Crystal record: HfSnSi2O8 (Pm)

HfSnSi2O8 was modelled from SnSiO4 (Pmn21; itself made from SnO2 by substitution) by replacing 50% of the Sn by Ge in an ordered pattern, then replacing Ge by Hf.

Method
PBEsol: plane-wave DFT (VASP), gave the structure
HSE06@PBE: hybrid DFT (GPAW), at the PBEsol geometry
MACE-MPA-0: machine-learned potential, relaxed for itself

Computing times, on virtual CPUs of a shared server
Method | k-points | One run
PBEsol (VASP) | 10×3×6 | not given
r2SCAN (VASP) | 10×3×6 | not given
HSE06@PBE (GPAW) | 5×2×4 | 3 min on 8 CPUs
MACE-MPA-0 | n/a | 1.1 s on 1 CPU
One run is the wall time to compute the 12-atom cell from scratch, at fixed geometry with those k-points, plus any analysis of its bands, orbitals and charges, which differs between methods.

Structure
data_HfSnSi2O8
_symmetry_space_group_name_H-M 'Pm'
_symmetry_Int_Tables_number 6
_cell_length_a 4.447
_cell_length_b 2.966
_cell_length_c 9.113
_cell_angle_alpha 90
_cell_angle_beta 90
_cell_angle_gamma 90
loop_
_atom_site_label
_atom_site_fract_x
_atom_site_fract_y
_atom_site_fract_z
O1 0.7693 0.5 0.2495
O2 0.2007 0.5 0.979
O3 0.3227 0 0.1946
O4 0.7003 0 0.0194
O5 0.8291 0.5 0.8044
O6 0.2038 0.5 0.465
O7 0.2728 0 0.7499
O8 0.7058 0 0.5367
Si1 0.5011 0.5 0.1078
Si2 0.0006 0 0.8918
Hf1 0.9973 0 0.3568
Sn1 0.4966 0.5 0.6452

Hf has 6 O at 2.00 to 2.09 Å; Si has 6 O at 1.76 to 1.91 Å; Sn has 6 O at 2.01 to 2.10 Å.

Properties
Property | Method and value
Band gap (eV) | PBEsol gives 2.30, HSE06@PBE gives 4.28
Formation energy (eV/atom) | PBEsol gives −2.617, MACE-MPA-0 gives −2.623
Volume per atom (Å³) | PBEsol gives 10.02, MACE-MPA-0 gives 10.22
Bulk modulus (GPa) | MACE-MPA-0 gives 223
Harmonic-mean electron mass (m_e) | PBEsol gives 0.475
Harmonic-mean hole mass (m_e) | PBEsol gives 1.67

In PBEsol the gap is direct; the valence edge is mainly O p.

Stability
At 0 K, MACE-MPA-0 finds no imaginary vibration in a supercell of 48 atoms.